Monoclinic Sb6SeTe8 from first principles

The starting structure is that of Sb2Te3 (R-3m), with 1/9 of the Te replaced by Se in one ordered arrangement.

The geometry is from PBE+D3(BJ) (VASP, 370 eV cutoff) under symmetry constraints. Values from the machine-learned potential PET-OMat-S+D3(BJ) follow a separate relaxation.

Computing times, on virtual CPUs of a shared server
Method | k-points | One run
PBE+D3(BJ) (VASP) | 6×3×6 | not given
TPSS (VASP) | 6×3×6 | not given
HSE06@PBE (GPAW) | 3×2×3 | 12 min on 6 CPUs
PET-OMat-S+D3(BJ) | n/a | under 1 s on 1 CPU
One run is the wall time to compute the 15-atom cell from scratch, at fixed geometry with those k-points, plus any analysis of its bands, orbitals and charges, which differs between methods.

Spin-orbit coupling is left out of the properties listed below, though the crystal holds Te.

The crystal is monoclinic (Cm). Its primitive cell in extended XYZ format, in Å:
15
Lattice="4.2444 0 0 0 -10.2074 0.0011 -2.1222 2.6323 -10.7082" pbc="T T T"
Se 2.122 -1.34 -9.14
Sb 2.122 -0.438 -6.491
Sb 2.122 -6.208 -7.875
Sb 0 -1.356 -2.861
Sb 0 -7.146 -4.275
Sb 0 0.385 -9.93
Sb 2.122 -8.051 -0.724
Te 2.122 -5.167 -5.055
Te 2.122 2.552 -10.698
Te 0 -6.079 -1.452
Te 0 -2.408 -5.689
Te 0 -8.416 -7.136
Te 0 -4.245 -8.687
Te 2.122 -3.316 -2.047
Te 2.122 0.841 -3.597

Method | Band gap (eV) | Formation energy (eV/atom) | Volume per atom (Å³) | Bulk modulus (GPa)
PBE+D3(BJ) | 0.09 | −0.136 | 30.93 | n/a
PET-OMat-S+D3(BJ) | n/a | −0.140 | 31.14 | 28

The PBE+D3(BJ) gap is so narrow that the bands may be crossed or inverted.

At 0 K, PET-OMat-S+D3(BJ) finds no imaginary vibration in a supercell of 60 atoms.